Relaxed structures: Ba4Nb2O9

In Ba4Nb2O9, one Nb atom in 4 was replaced by Ti, Zr or Hf. All runs used one cell of 30 atoms, in which the atoms and the lattice relaxed.

Ba4Nb2O9 (P63/m), relaxed in PBEsol (VASP):
{"group": "P6_3/m", "cell": {"a": 6.065, "c": 16.547}, "sites": [["Ba", "2a", 0, 0, 0.25], ["Ba", "2b", 0, 0, 0], ["Ba", "4f", "1/3", "2/3", 0.1359], ["Nb", "4f", "1/3", "2/3", 0.6596], ["O", "6h", 0.0426, 0.5691, 0.75], ["O", "12i", 0.1095, 0.3542, 0.6092]]}

Ti substituting for Nb in Ba4Nb2O9 (P63/m), 1 in 4, spin-polarized, relaxed in PBEsol (VASP):
30
Lattice="6.0418 0 0 -3.0209 5.2324 0 0 0 16.5234" pbc="T T T"
Ba 0 0 0.012
O 4.243 0.58 1.819
O 1.402 1.268 1.819
O 3.418 3.384 1.819
Ba 0 3.488 2.23
Nb 3.021 1.744 2.669
O 2.756 0.222 4.134
O 4.472 2.276 4.134
O 1.835 2.735 4.134
Ba 0 0 4.221
Ti 3.021 1.744 5.653
Ba 0 3.488 6.069
O 4.249 0.614 6.431
O 1.428 1.245 6.431
O 3.385 3.373 6.431
Ba 0 0 8.216
O -0.393 1.845 10.059
O 1.62 3.97 10.059
O -1.227 4.65 10.059
Ba 3.021 1.744 10.464
Nb 0 3.488 10.889
Ba 0 0 12.372
O 1.184 2.485 12.385
O -1.461 2.964 12.385
O 0.277 5.016 12.385
Nb 0 3.488 13.881
Ba 3.021 1.744 14.274
O -0.399 1.848 14.718
O 1.62 3.963 14.718
O -1.221 4.654 14.718

Zr substituting for Nb in Ba4Nb2O9 (P63/m), 1 in 4, spin-polarized, relaxed in PBEsol (VASP):
30
Lattice="6.1022 0 0 -3.0511 5.2846 0 0 0 16.5646" pbc="T T T"
O 4.243 0.568 1.745
O 1.421 1.326 1.745
O 3.489 3.391 1.745
Ba 0 3.523 2.195
Nb 3.051 1.762 2.581
O 2.734 0.222 4.061
O 4.543 2.257 4.061
O 1.876 2.806 4.061
Ba 0 0 4.246
Zr 3.051 1.762 5.643
Ba 0 3.523 6.054
O 4.312 0.466 6.482
O 1.298 1.317 6.482
O 3.542 3.502 6.482
Ba 0 0 8.286
O -0.425 1.878 10.137
O 1.637 3.977 10.137
O -1.212 4.714 10.137
Ba 3.051 1.762 10.554
Nb 0 3.523 10.95
Ba 0 0 12.427
O 1.169 2.494 12.454
O -1.476 3.026 12.454
O 0.307 5.05 12.454
Nb 0 3.523 13.948
Ba 3.051 1.762 14.34
O -0.428 1.883 14.775
O 1.635 3.972 14.775
O -1.206 4.714 14.775
Ba 0 0 16.562

Hf substituting for Nb in Ba4Nb2O9 (P63/m), 1 in 4, spin-polarized, relaxed in PBEsol (VASP):
30
Lattice="6.0929 0 0 -3.0465 5.2766 0 0 0 16.5693" pbc="T T T"
O 4.243 0.568 1.757
O 1.417 1.318 1.757
O 3.48 3.39 1.757
Ba 0 3.518 2.22
Nb 3.046 1.759 2.587
O 2.735 0.225 4.082
O 4.53 2.256 4.082
O 1.874 2.795 4.082
Ba 0 0 4.248
Hf 3.046 1.759 5.614
Ba 0 3.518 6.074
O 4.297 0.486 6.484
O 1.319 1.312 6.484
O 3.524 3.478 6.484
Ba 0 0 8.281
O -0.42 1.873 10.133
O 1.634 3.976 10.133
O -1.214 4.704 10.133
Ba 3.046 1.759 10.543
Nb 0 3.518 10.949
Ba 0 0 12.424
O 1.171 2.492 12.451
O -1.473 3.016 12.451
O 0.303 5.044 12.451
Nb 0 3.518 13.946
Ba 3.046 1.759 14.333
O -0.424 1.877 14.774
O 1.633 3.971 14.774
O -1.209 4.705 14.774
Ba 0 0 16.565
